Relaxed structures: LiScTi2O6

In LiScTi2O6, every Sc atom was replaced by Y or La. Each began in the structure of LiScTi2O6, and the atoms and the lattice relaxed within its symmetry.

LiScTi2O6 (R3), relaxed in PBEsol (Quantum ESPRESSO):
{"group": "R3", "cell": {"a": 5.125, "c": 13.619}, "sites": [["Li", "3a", 0, 0, 0.7058], ["O", "9b", 0.008, 0.6293, 0.2569], ["O", "9b", 0.0148, 0.3952, 0.7592], ["Sc", "3a", 0, 0, 0.204], ["Ti", "3a", 0, 0, 0.4875], ["Ti", "3a", 0, 0, 0.9885]]}

LiYTi2O6 (R3), relaxed in PBEsol (Quantum ESPRESSO):
{"group": "R3", "cell": {"a": 5.274, "c": 13.457}, "sites": [["Li", "3a", 0, 0, 0.2961], ["O", "9b", 0.0741, 0.3424, 0.5776], ["O", "9b", 0.08, 0.7387, 0.0778], ["Ti", "3a", 0, 0, 0.01], ["Ti", "3a", 0, 0, 0.5137], ["Y", "3a", 0, 0, 0.7797]]}

LiYTi2O6 (R3), relaxed in r2SCAN (VASP):
{"group": "R3", "cell": {"a": 5.292, "c": 13.507}, "sites": [["Li", "3a", 0, 0, 0.7019], ["O", "9b", 0.0083, 0.5944, 0.2557], ["O", "9b", 0.0085, 0.4065, 0.7555], ["Ti", "3a", 0, 0, 0.4866], ["Ti", "3a", 0, 0, 0.9908], ["Y", "3a", 0, 0, 0.2214]]}

LiLaTi2O6 (R3), unstable to distortion according to a learned potential, relaxed in PBEsol (Quantum ESPRESSO):
{"group": "R3", "cell": {"a": 5.384, "c": 13.431}, "sites": [["La", "3a", 0, 0, 0.2371], ["Li", "3a", 0, 0, 0.7013], ["O", "9b", 0.0022, 0.4224, 0.7514], ["O", "9b", 0.0078, 0.563, 0.2542], ["Ti", "3a", 0, 0, 0.487], ["Ti", "3a", 0, 0, 0.9922]]}

LiLaTi2O6 (R3), unstable to distortion according to a learned potential, relaxed in r2SCAN (VASP):
{"group": "R3", "cell": {"a": 5.405, "c": 13.506}, "sites": [["La", "3a", 0, 0, 0.762], ["Li", "3a", 0, 0, 0.301], ["O", "9b", 0.0891, 0.3348, 0.5822], ["O", "9b", 0.1119, 0.7706, 0.0789], ["Ti", "3a", 0, 0, 0.0071], ["Ti", "3a", 0, 0, 0.5126]]}

LiYTi2O6 (R3), held on the lattice of LiScTi2O6, relaxed in HSE06 (VASP):
{"group": "R3", "cell": {"a": 5.132, "c": 13.662}, "sites": [["Li", "3a", 0, 0, 0.2978], ["O", "9b", 0.0636, 0.3428, 0.5775], ["O", "9b", 0.084, 0.7417, 0.0777], ["Ti", "3a", 0, 0, 0.0078], ["Ti", "3a", 0, 0, 0.5141], ["Y", "3a", 0, 0, 0.7804]]}

LiYTi2O6 (R3), held on the lattice of LiScTi2O6, relaxed in PBEsol (Quantum ESPRESSO):
{"group": "R3", "cell": {"a": 5.125, "c": 13.618}, "sites": [["Li", "3a", 0, 0, 0.7035], ["O", "9b", 0.0099, 0.592, 0.2552], ["O", "9b", 0.0106, 0.3938, 0.7557], ["Ti", "3a", 0, 0, 0.4857], ["Ti", "3a", 0, 0, 0.9924], ["Y", "3a", 0, 0, 0.2199]]}

LiYTi2O6 (R3), held on the lattice of LiScTi2O6, relaxed in r2SCAN (VASP):
{"group": "R3", "cell": {"a": 5.144, "c": 13.678}, "sites": [["Li", "3a", 0, 0, 0.2969], ["O", "9b", 0.0601, 0.3431, 0.578], ["O", "9b", 0.0846, 0.7414, 0.0781], ["Ti", "3a", 0, 0, 0.0072], ["Ti", "3a", 0, 0, 0.514], ["Y", "3a", 0, 0, 0.7794]]}
